Crystal record: TaW2VP4 (C2)

This crystal was derived from TaW2MoP4 (C2; itself made from MoP by substitution) by replacing Mo by V.

The geometry is from r2SCAN (our DFT code, 500 eV cutoff) under symmetry constraints. Values from PBEsol (our DFT code) follow a separate relaxation.

Computing times, on virtual CPUs of a shared AMD EPYC server
Method | k-points | One run
r2SCAN (our DFT code) | 9×9×6 | 2.3 min on 1 CPU
PBEsol (our DFT code) | 9×9×6 | 95 s on 1 CPU
MS-B86bl (VASP) | 9×9×6 | not given
revTPSS (VASP) | 9×9×6 | not given
HSE06 (our DFT code) | 7×7×5 | 2.2 min on 4 CPUs
PBEsol+DMFT (w2dynamics) | 8×8×8 | not given
One run is the wall time to compute the 8-atom cell from scratch, at fixed geometry with those k-points, plus any analysis of its bands, orbitals and charges, which differs between methods. DMFT's k-points and times are for primitive cells, which can have fewer atoms, and one run covers its bands and all the iterations of its loop.

The formation energy's elemental references include orthorhombic P. The resistivity is only the part that phonons cause in a perfect, ordered crystal, by the Boltzmann equation with harmonic phonons and no thermal expansion. In tests, half of 74 compounds measured 1.1 to 2 times r2SCAN's value, or 1.2 to 2.1 times PBEsol's, in part from their defects. A quarter measured more, carbides often several times as much, and a few about a third less than was computed. Spin-orbit coupling is left out, and can matter with Ta or W: in tests with Ta, W, Re, Ir and Pt, leaving it out put the resistivity 4 to 36% low. The mean over directions is the inverse of the mean conductivity, and is near a polycrystal's value.

Formation energy (eV/atom): r2SCAN gives −0.701, PBEsol gives −0.753
Volume per atom (Å³): r2SCAN gives 14.50, PBEsol gives 14.24
Resistivity from phonons at 300 K (mean over directions), in μΩ cm: r2SCAN gives 18.8, PBEsol gives 16.6
Bulk modulus (GPa): PBEsol gives 229

It has no band gap in r2SCAN, and the states at the Fermi level are mainly W d and V d. It has none in HSE06 either. Dynamical mean-field theory (PBEsol+DMFT in w2dynamics; U = 4.9 eV and J = 0.64 eV on V d; a static U of 2 eV on P p) describes the paramagnet at 600 K. Such results depend on U and J, and some true Mott insulators stay metals. The paramagnet is a Fermi liquid. It has a mass enhancement of 1.1 and no large unscreened d moment.

At 0 K, r2SCAN finds no imaginary vibration in a supercell of 144 atoms.

{"space_group": "C2 (No. 5)", "abc_angstrom": [7.182, 5.607, 6.458], "angles": [90, 116.83, 90], "sites": [["P", "4c", 0.252, 0.1722, 0.3818], ["P", "4c", 0.2513, 0.6615, 0.1321], ["V", "2b", 0, 0.9991, 0.5], ["Ta", "2a", 0, 0.9988, 0], ["W", "4c", 0.4981, 0.0007, 0.251]]}